Computed properties of WMoCr (P3m1)

The starting structure is a calculated one from the Alexandria database (agm002058520).

The geometry is from r2SCAN (our DFT code, 500 eV cutoff) under symmetry constraints. Single-point runs followed with the hybrid HSE06 (our DFT code) and the hybrid HSEsol+SOC (our DFT code). Values from PBEsol (our DFT code) follow a separate relaxation.

Computing times, on virtual CPUs of a shared AMD EPYC server
Method | k-points | One run
r2SCAN (our DFT code) | 10×10×7 | 46 s on 1 CPU
r2SCAN (VASP) | 10×10×7 | not given
PBEsol (our DFT code) | 10×10×7 | 38 s on 1 CPU
TASK (VASP) | 10×10×7 | not given
r2SCAN (our DFT code, second run) | 10×10×7 | 33 s on 1 CPU
HSE06 (our DFT code) | 10×10×7 | 48 s on 8 CPUs
HSEsol+SOC (our DFT code) | 10×10×7 | 4.2 min on 16 CPUs
One run is the wall time to compute the 6-atom cell from scratch, at fixed geometry with those k-points, plus any analysis of its bands, orbitals and charges, which differs between methods.

The properties listed below are for a state with no moment on Cr. HSE06 tends to make a metal's bands too wide and its moments too large, so a GGA is often nearer to measurement. HSEsol+SOC tends to make a metal's bands too wide and its moments too large, so a GGA is often nearer to measurement. HSEsol is HSE06's screened hybrid on PBEsol in place of PBE. The density of states is a broadened average over interpolated bands, and can be 20% or more from the value at the Fermi level itself.

The crystal is trigonal (P3m1). Its primitive cell in POSCAR format:
WMoCr
1.0
2.1641 3.7483 0
2.1641 -3.7483 0
0 0 -5.3132
Cr Mo W
2 2 2
Direct
0.3333 0.6667 0.1643
0.6667 0.3333 0.8385
0 0 0.5
0.6667 0.3333 0.3274
0 0 0.9997
0.3333 0.6667 0.6764

At 0 K, PBEsol finds no imaginary vibration at the zone centre. In r2SCAN it is unstable against its elements.

Property | Method and value
Formation energy (eV/atom) | r2SCAN gives 0.139, PBEsol gives 0.056
Volume per atom (Å³) | r2SCAN gives 14.37, PBEsol gives 14.12
Bulk modulus (GPa) | PBEsol gives 291
Density of states at E_F (states/eV per atom) | r2SCAN gives 0.52, HSE06 gives 0.30, PBEsol gives 0.60, HSEsol+SOC gives 0.31
Shear modulus (GPa) | PBEsol gives 130
Debye temperature from elasticity (K) | PBEsol gives 436
Highest phonon at Γ (cm⁻¹) | PBEsol gives 279

It has no band gap in r2SCAN, and the states at the Fermi level are mainly Cr d and Mo d. It has none in HSE06 or HSEsol+SOC either.